TlGaSSe (P-6m2)

TlGaSSe was built from InGaSSe (P-6m2; itself made from GaSe by substitution) by replacing In by Tl.

Structure relaxed by rVV10 in our DFT code. Relaxed separately: r2SCAN+rVV10 (our DFT code) and LDA (GPAW).

Computing times, on virtual CPUs of a shared Intel Xeon (Granite Rapids) server
Method | k-points | One run
rVV10 (our DFT code) | 8×8×2 | 2 min on 1 CPU
LDA (GPAW) | 8×8×2 | not given
r2SCAN+rVV10 (our DFT code) | 8×8×2 | 68 s on 1 CPU
One run is the wall time to compute the 8-atom cell from scratch, at fixed geometry with those k-points, plus any analysis of its bands, orbitals and charges, which differs between methods.

Spin-orbit coupling is left out of the properties listed below, though the crystal holds Tl. The formation energy's elemental references include the S8 molecule. The geometry comes from the rVV10 functional, which tends to make lattice constants too large, by up to about 3%.

The crystal is hexagonal (P-6m2). Its primitive cell in extended XYZ format, in Å:
8
Lattice="3.9242 0 0 -1.9621 3.3984 0 0 0 16.2956" pbc="T T T"
S 0 0 5.946
S 0 0 10.35
Ga 0 2.266 6.9
Ga 0 2.266 9.395
Se 0 2.266 13.343
Se 0 2.266 2.952
Tl 0 0 14.85
Tl 0 0 1.445

Property | rVV10 | r2SCAN+rVV10 | LDA
Band gap (eV) | 0.00 | 0.70 | 0.15
Formation energy (eV/atom) | −0.353 | −0.450 | n/a
Volume per atom (Å³) | 27.16 | 25.89 | 24.65
Harmonic-mean electron mass (m_e) | n/a | 0.111 | n/a
Highest TO phonon at Γ (cm⁻¹) | 290 | 319 | n/a

It has no band gap in rVV10.

At 0 K, rVV10 finds no imaginary vibration at the zone centre.